Relaxed structures: CaSnO3

In CaSnO3, one Sn atom in 6 was replaced by Cu, Ag or Cd. All runs used one cell of 30 atoms, in which the atoms and the lattice relaxed.

Cu substituting for Sn in CaSnO3 (R-3), 1 in 6, spin-polarized, relaxed in r2SCAN (VASP):
30
Lattice="-2.7366 4.7399 0 5.4732 0 0 0 0 -15.2879" pbc="T T T"
Sn 0 3.16 -15.137
O 2.068 0.09 -14.148
O 4.361 1.746 -14.148
O 1.781 2.904 -14.148
Ca 0 0 -13.169
Ca 2.737 1.58 -12.307
O 0.669 1.487 -11.338
O -1.783 3.417 -11.338
O 1.114 4.576 -11.338
Sn 0 3.16 -10.349
Sn 0 0 -9.977
O -0.662 1.677 -8.999
O 1.615 3.328 -8.999
O -0.953 4.474 -8.999
Ca 2.737 1.58 -8.087
Ca 0 3.16 -7.1
O 3.781 0.287 -6.216
O 1.094 1.322 -6.216
O 3.334 3.131 -6.216
Cu 0 0 -5.209
Sn 2.737 1.58 -4.931
O 1.58 0.162 -3.97
O 4.543 1.287 -3.97
O 2.087 3.29 -3.97
Ca 0 3.16 -3.038
Ca 0 0 -2.167
O 0.965 1.851 -1.209
O -1.616 2.978 -1.209
O 0.651 4.651 -1.209
Sn 2.737 1.58 -0.21

Cu substituting for Sn in CaSnO3 (R-3), 1 in 6, spin-polarized, relaxed in PBEsol (GPAW):
30
Lattice="-2.7306 4.7295 0 5.4612 0 0 0 0 -15.192" pbc="T T T"
Sn 0 3.153 -15.038
O 2.061 0.094 -14.051
O 4.349 1.738 -14.051
O 1.781 2.897 -14.051
Ca 0 0 -13.092
Ca 2.731 1.577 -12.224
O 0.67 1.48 -11.276
O -1.783 3.41 -11.276
O 1.114 4.569 -11.276
Sn 0 3.153 -10.289
Sn 0 0 -9.911
O -0.661 1.677 -8.934
O 1.609 3.318 -8.934
O -0.947 4.464 -8.934
Ca 2.731 1.577 -8.043
Ca 0 3.153 -7.05
O 3.764 0.287 -6.185
O 1.097 1.326 -6.185
O 3.331 3.116 -6.185
Cu 0 0 -5.178
Sn 2.731 1.577 -4.895
O 1.576 0.16 -3.934
O 4.535 1.285 -3.934
O 2.081 3.285 -3.934
Ca 0 3.153 -3.024
Ca 0 0 -2.148
O 0.96 1.847 -1.21
O -1.61 2.975 -1.21
O 0.651 4.637 -1.21
Sn 2.731 1.577 -0.214

Ag substituting for Sn in CaSnO3 (R-3), 1 in 6, spin-polarized, relaxed in r2SCAN (VASP):
30
Lattice="-2.7789 4.7642 -0.0092 5.5417 -0.0093 0.0264 -0.0729 -0.0129 -15.3268" pbc="T T T"
Sn -0.074 3.164 -15.131
O 2.021 0.08 -14.15
O 4.325 1.746 -14.136
O 1.72 2.899 -14.146
Ca 5.464 -0.011 -13.184
Ca 2.686 1.569 -12.31
O 0.587 1.486 -11.373
O -1.888 3.429 -11.382
O 1.047 4.581 -11.368
Sn -0.093 3.167 -10.396
Sn 2.679 4.743 -10.006
O -1.069 4.487 -9.052
O -0.758 1.671 -9.049
O 1.538 3.332 -9.037
Ca 2.681 1.57 -8.117
Ca -0.079 3.154 -7.186
O 3.575 0.29 -6.294
O 1.057 1.423 -6.207
O 3.374 3.089 -6.228
Ag 2.729 4.733 -5.208
Sn 2.735 1.564 -4.914
O 4.577 1.332 -3.955
O 2.088 3.27 -3.922
O 1.713 0.233 -3.779
Ca 0.001 3.176 -2.982
Ca 0.013 0.009 -2.123
O 0.974 1.86 -1.151
O -1.634 3.005 -1.179
O 0.679 4.673 -1.146
Sn 2.768 1.59 -0.17

Ag substituting for Sn in CaSnO3 (R-3), 1 in 6, spin-polarized, relaxed in PBEsol (GPAW):
30
Lattice="-2.7706 4.7506 -0.0083 5.5246 -0.0096 0.025 -0.0695 -0.0135 -15.2329" pbc="T T T"
Sn -0.071 3.155 -15.035
O 2.014 0.082 -14.056
O 1.722 2.891 -14.052
O 4.314 1.735 -14.043
Ca 5.45 -0.012 -13.107
Ca 2.68 1.564 -12.23
O 0.591 1.478 -11.311
O -1.884 3.418 -11.319
O 1.047 4.571 -11.305
Sn -0.09 3.157 -10.334
Sn 2.673 4.728 -9.939
O -0.755 1.67 -8.983
O 1.534 3.318 -8.971
O -1.059 4.473 -8.986
Ca 2.676 1.564 -8.071
Ca -0.077 3.146 -7.131
O 3.57 0.291 -6.263
O 1.053 1.415 -6.176
O 3.364 3.082 -6.195
Ag 2.721 4.718 -5.178
Sn 2.727 1.557 -4.882
O 4.572 1.326 -3.928
O 2.077 3.267 -3.897
O 1.7 0.225 -3.754
Ca 0 3.167 -2.971
Ca 0.013 0.009 -2.105
O 0.967 1.856 -1.156
O -1.627 2.999 -1.182
O 0.677 4.657 -1.15
Sn 2.759 1.586 -0.174

Cd substituting for Sn in CaSnO3 (R-3), 1 in 6, spin-polarized, relaxed in r2SCAN (VASP):
30
Lattice="-2.7731 4.8031 0 5.5462 0 0 0 0 -15.339" pbc="T T T"
Sn 0 3.202 -15.143
O 2.107 0.095 -14.173
O 4.41 1.777 -14.173
O 1.802 2.931 -14.173
Ca 0 0 -13.248
Ca 2.773 1.601 -12.349
O 0.67 1.507 -11.406
O -1.803 3.469 -11.406
O 1.133 4.63 -11.406
Sn 0 3.202 -10.437
Sn 0 0 -10.06
O -0.661 1.693 -9.083
O 1.637 3.384 -9.083
O -0.976 4.529 -9.083
Ca 2.773 1.601 -8.165
Ca 0 3.202 -7.257
O 3.618 0.278 -6.293
O 1.205 1.531 -6.293
O 3.496 2.994 -6.293
Cd 0 0 -5.312
Sn 2.773 1.601 -4.91
O 1.689 0.217 -3.86
O 4.514 1.355 -3.86
O 2.116 3.232 -3.86
Ca 0 3.202 -2.98
Ca 0 0 -2.126
O 0.966 1.867 -1.153
O -1.64 3.033 -1.153
O 0.673 4.707 -1.153
Sn 2.773 1.601 -0.191

Cd substituting for Sn in CaSnO3 (R-3), 1 in 6, spin-polarized, relaxed in PBEsol (GPAW):
30
Lattice="-2.7622 4.7844 0 5.5245 0 0 0 0 -15.2448" pbc="T T T"
Sn 0 3.19 -15.049
O 2.096 0.098 -14.078
O 4.392 1.766 -14.078
O 1.8 2.92 -14.078
Ca 0 0 -13.167
Ca 2.762 1.595 -12.27
O 0.671 1.498 -11.343
O -1.801 3.455 -11.343
O 1.13 4.616 -11.343
Sn 0 3.19 -10.373
Sn 0 0 -9.991
O -0.661 1.691 -9.015
O 1.629 3.366 -9.015
O -0.967 4.512 -9.015
Ca 2.762 1.595 -8.114
Ca 0 3.19 -7.196
O 3.618 0.282 -6.26
O 1.198 1.51 -6.26
O 3.472 2.992 -6.26
Cd 0 0 -5.277
Sn 2.762 1.595 -4.873
O 1.675 0.204 -3.839
O 4.51 1.349 -3.839
O 2.102 3.231 -3.839
Ca 0 3.19 -2.972
Ca 0 0 -2.115
O 0.959 1.859 -1.158
O -1.632 3.024 -1.158
O 0.672 4.685 -1.158
Sn 2.762 1.595 -0.195
